Relaxed structures: Zr3TaSe7Te

Sheets with different numbers of (100) layers were taken from layered Zr3TaSe7Te, stacked as in the bulk. Indices refer to the conventional cell of the ordered crystal (Cm). Each sheet stands free in vacuum, and its atoms and in-plane lattice relaxed.

Zr3TaSe7Te (Cm), relaxed in rVV10:
{"group": "Cm", "cell": {"a": 14.292, "b": 3.758, "c": 13.055, "beta": 117.49}, "sites": [["Se", "2a", 0.1243, 0.5, 0.4717], ["Se", "2a", 0.1255, 0, 0.2381], ["Se", "2a", 0.1285, 0.5, 0.9851], ["Se", "2a", 0.3695, 0, 0.5166], ["Se", "2a", 0.3702, 0.5, 0.2589], ["Se", "2a", 0.3726, 0.5, 0.7719], ["Se", "2a", 0.3726, 0, 0.0253], ["Ta", "2a", 0.4983, 0, 0.2499], ["Te", "2a", 0.1467, 0, 0.7357], ["Zr", "2a", 0.0018, 0, 0.0051], ["Zr", "2a", 0.4935, 0.5, 0.4909], ["Zr", "2a", 0.4966, 0, 0.7507]]}

Zr3TaSe7Te (Cm), relaxed in r2SCAN+rVV10:
{"group": "Cm", "cell": {"a": 14.259, "b": 3.723, "c": 12.934, "beta": 117.25}, "sites": [["Se", "2a", 0.1221, 0.5, 0.4696], ["Se", "2a", 0.1223, 0, 0.2366], ["Se", "2a", 0.1258, 0.5, 0.9842], ["Se", "2a", 0.3723, 0, 0.5181], ["Se", "2a", 0.373, 0.5, 0.2603], ["Se", "2a", 0.3744, 0, 0.0268], ["Se", "2a", 0.3747, 0.5, 0.7731], ["Ta", "2a", 0.498, 0, 0.2495], ["Te", "2a", 0.1449, 0, 0.7348], ["Zr", "2a", 0.001, 0, 0.0045], ["Zr", "2a", 0.4943, 0.5, 0.4914], ["Zr", "2a", 0.4973, 0, 0.751]]}

A sheet of Zr3TaSe7Te (Cm), 1 layer, relaxed in r2SCAN+D3(BJ):
12
Lattice="3.7302 0 0 0 12.9451 0 0 0 16.5143" pbc="T T F"
Se 1.865 1.167 6.527
Se 0 4.215 6.554
Se 1.865 7.535 6.582
Se 0 10.805 6.56
Zr 0 0.045 8.124
Ta 1.865 3.237 8.108
Zr 0 6.407 8.124
Zr 1.865 9.745 8.138
Se 0 2.256 9.666
Se 1.865 5.263 9.712
Se 1.865 11.944 9.723
Te 0 8.579 10.042

A sheet of Zr3TaSe7Te (Cm), 1 layer, relaxed in rVV10:
12
Lattice="3.7551 0 0 0 13.0569 0 0 0 16.5143" pbc="T T F"
Se 1.878 1.169 6.5
Se 0 4.253 6.519
Se 1.878 7.606 6.547
Se 0 10.903 6.526
Zr 0 0.046 8.133
Ta 1.878 3.262 8.111
Zr 0 6.46 8.115
Zr 1.878 9.834 8.128
Se 0 2.272 9.707
Se 1.878 5.319 9.741
Se 1.878 12.038 9.76
Te 0 8.651 10.073

A sheet of Zr3TaSe7Te (Cm), 1 layer, relaxed in r2SCAN+rVV10:
12
Lattice="3.728 0 0 0 12.9384 0 0 0 16.5143" pbc="T T F"
Se 1.864 1.167 6.527
Se 0 4.212 6.554
Se 1.864 7.531 6.581
Se 0 10.8 6.559
Zr 0 0.046 8.125
Ta 1.864 3.235 8.109
Zr 0 6.403 8.125
Zr 1.864 9.74 8.137
Se 0 2.255 9.667
Se 1.864 5.261 9.712
Se 1.864 11.937 9.724
Te 0 8.574 10.04

A sheet of Zr3TaSe7Te (Cm), 2 layers, relaxed in r2SCAN+D3(BJ):
24
Lattice="3.724 0 0 0 12.9342 0 0 0 22.8533" pbc="T T F"
Se 0 10.816 6.531
Se 1.862 1.156 6.575
Se 0 4.165 6.592
Se 1.862 7.491 6.555
Zr 0 6.373 8.112
Zr 1.862 9.719 8.084
Zr 0 0.027 8.162
Ta 1.862 3.213 8.173
Se 0 2.224 9.73
Se 1.862 5.261 9.733
Se 1.862 11.878 9.736
Te 0 8.566 9.977
Se 1.862 0.971 12.848
Se 0 4.305 12.901
Se 1.862 7.535 12.931
Se 0 10.844 12.862
Zr 1.862 3.151 14.427
Ta 0 12.927 14.407
Zr 0 6.483 14.509
Zr 1.862 9.737 14.474
Se 0 2.011 16.016
Se 1.862 11.959 15.984
Se 0 8.693 16.077
Te 1.862 5.293 16.393

A sheet of Zr3TaSe7Te (Cm), 2 layers, relaxed in rVV10:
24
Lattice="3.7562 0 0 0 13.0549 0 0 0 22.8533" pbc="T T F"
Se 1.878 1.165 6.542
Se 1.878 7.564 6.511
Se 0 10.925 6.487
Se 0 4.205 6.554
Zr 0 6.434 8.096
Zr 1.878 9.814 8.061
Zr 0 0.03 8.158
Ta 1.878 3.246 8.176
Se 0 2.241 9.767
Se 1.878 5.324 9.758
Se 1.878 11.984 9.761
Te 0 8.65 9.992
Se 1.878 0.982 12.815
Se 0 10.933 12.845
Se 0 4.347 12.871
Se 1.878 7.603 12.911
Zr 1.878 3.177 14.426
Ta 0 13.046 14.412
Zr 0 6.542 14.514
Zr 1.878 9.827 14.495
Se 1.878 12.069 16.029
Se 0 2.037 16.051
Se 0 8.764 16.122
Te 1.878 5.334 16.433

A sheet of Zr3TaSe7Te (Cm), 2 layers, relaxed in r2SCAN+rVV10:
24
Lattice="3.725 0 0 0 12.9358 0 0 0 22.8533" pbc="T T F"
Se 1.863 7.491 6.547
Se 0 10.816 6.525
Se 1.863 1.156 6.567
Se 0 4.164 6.584
Zr 0 6.373 8.105
Zr 1.863 9.719 8.077
Zr 0 0.027 8.154
Ta 1.863 3.213 8.165
Se 0 2.224 9.723
Se 1.863 5.26 9.726
Se 1.863 11.88 9.73
Te 0 8.566 9.972
Se 1.863 0.972 12.855
Se 0 4.305 12.906
Se 1.863 7.537 12.936
Se 0 10.847 12.868
Zr 1.863 3.153 14.436
Ta 0 12.93 14.415
Zr 0 6.485 14.516
Zr 1.863 9.739 14.481
Se 0 2.012 16.025
Se 1.863 11.962 15.992
Se 0 8.694 16.084
Te 1.863 5.294 16.399
